Relaxed structures: CdHgSSe

Films of CdHgSSe with (11-20) faces were cut to different thicknesses. Each has the bulk's composition, and bare surfaces. Indices refer to the conventional cell of the ordered crystal (P3m1). The in-plane lattice was held at the bulk's, and all atoms relaxed.

The (11-20) surface of CdHgSSe (P3m1), 4.2 Å film, relaxed in r2SCAN (VASP):
8
Lattice="6.9654 0 0 0 7.402 0 0 0 15.1188" pbc="T T F"
Se 0.976 3.775 6.203
S 4.488 6.111 6.401
Hg 3.366 3.985 7.204
Cd 6.815 5.868 7.247
Hg 3.366 0.284 7.915
Cd 6.815 2.167 7.872
S 4.488 2.41 8.718
Se 0.976 0.074 8.916

The (11-20) surface of CdHgSSe (P3m1), 4.2 Å film, relaxed in PBEsol (VASP):
8
Lattice="6.9116 0 0 0 7.3397 0 0 0 15.1188" pbc="T T F"
Se 0.969 3.754 6.203
S 4.453 6.047 6.402
Hg 3.341 3.944 7.21
Cd 6.761 5.828 7.257
Hg 3.341 0.274 7.909
Cd 6.761 2.158 7.862
S 4.453 2.378 8.717
Se 0.969 0.084 8.916

The (11-20) surface of CdHgSSe (P3m1), 6.4 Å film, relaxed in r2SCAN (VASP):
12
Lattice="6.9654 0 0 0 7.402 0 0 0 17.2376" pbc="T T F"
Se 0.884 3.412 6.288
S 4.44 6.333 6.427
Hg 3.217 4.259 6.86
Cd 6.774 5.679 6.889
Hg 3.841 0.158 8.619
Cd 0.053 2.385 8.619
S 4.437 2.631 8.619
Se 1.007 7.275 8.619
Cd 6.774 5.679 10.348
Hg 3.217 4.259 10.378
S 4.44 6.333 10.811
Se 0.884 3.412 10.949

The (11-20) surface of CdHgSSe (P3m1), 6.4 Å film, relaxed in PBEsol (VASP):
12
Lattice="6.9116 0 0 0 7.3397 0 0 0 17.2376" pbc="T T F"
Se 0.877 3.41 6.298
S 4.398 6.269 6.431
Hg 3.227 4.177 6.909
Cd 6.726 5.66 6.914
Hg 3.77 0.086 8.619
Cd 0.048 2.428 8.619
S 4.392 2.565 8.619
Se 0.992 7.267 8.619
Hg 3.227 4.177 10.328
Cd 6.726 5.66 10.324
S 4.398 6.269 10.807
Se 0.877 3.41 10.94

The (11-20) surface of CdHgSSe (P3m1), 8.5 Å film, relaxed in r2SCAN (VASP):
16
Lattice="6.9654 0 0 0 7.402 0 0 0 19.3564" pbc="T T F"
Se 0.89 3.562 6.206
S 4.4 6.183 6.384
Cd 6.755 5.75 7.022
Hg 3.257 4.075 7.086
Hg 3.647 0.147 8.33
Cd 0.01 2.452 8.42
S 4.423 2.529 8.731
Se 0.941 7.378 8.698
S 4.423 6.23 10.626
Se 0.941 3.677 10.658
Cd 0.01 6.153 10.937
Hg 3.647 3.848 11.027
Hg 3.257 0.374 12.271
Cd 6.755 2.049 12.334
S 4.4 2.482 12.972
Se 0.89 7.263 13.15

The (11-20) surface of CdHgSSe (P3m1), 8.5 Å film, relaxed in PBEsol (VASP):
16
Lattice="6.9116 0 0 0 7.3397 0 0 0 19.3564" pbc="T T F"
Se 0.871 3.518 6.215
S 4.375 6.178 6.439
Hg 3.225 4.081 7.044
Cd 6.706 5.69 7.054
Cd 0.01 2.45 8.441
Hg 3.635 0.062 8.491
S 4.379 2.501 8.665
Se 0.934 7.325 8.709
Se 0.934 3.655 10.647
S 4.379 6.171 10.691
Hg 3.635 3.732 10.865
Cd 0.01 6.12 10.916
Hg 3.225 0.411 12.312
Cd 6.706 2.02 12.302
S 4.375 2.508 12.917
Se 0.871 7.188 13.142
